Relaxed structures: AlSb

In AlSb, every Al atom was replaced by B, Ga or In. Each began in the structure of AlSb, and the atoms and the lattice relaxed within its symmetry.

AlSb (P4/mmm), unstable to distortion according to a learned potential, relaxed in PBE (VASP):
{"group": "P4/mmm", "cell": {"a": 3.457, "c": 3.784}, "sites": [["Al", "1a", 0, 0, 0], ["Sb", "1d", 0.5, 0.5, 0.5]]}

BSb (Pm-3m), unstable to distortion according to a learned potential, relaxed in PBE (VASP):
{"group": "Pm-3m", "cell": {"a": 3.2}, "sites": [["B", "1a", 0, 0, 0], ["Sb", "1b", 0.5, 0.5, 0.5]]}

GaSb (P4/mmm), unstable to distortion according to a learned potential, relaxed in PBE (VASP):
{"group": "P4/mmm", "cell": {"a": 3.291, "c": 4.498}, "sites": [["Ga", "1a", 0, 0, 0], ["Sb", "1d", 0.5, 0.5, 0.5]]}

InSb (P4/mmm), unstable to distortion according to a learned potential, relaxed in PBE (VASP):
{"group": "P4/mmm", "cell": {"a": 3.339, "c": 5.049}, "sites": [["In", "1a", 0, 0, 0], ["Sb", "1d", 0.5, 0.5, 0.5]]}

GaSb (P4/mmm), held on the lattice of AlSb, relaxed in PBE (VASP):
{"group": "P4/mmm", "cell": {"a": 3.458, "c": 3.782}, "sites": [["Ga", "1a", 0, 0, 0], ["Sb", "1d", 0.5, 0.5, 0.5]]}
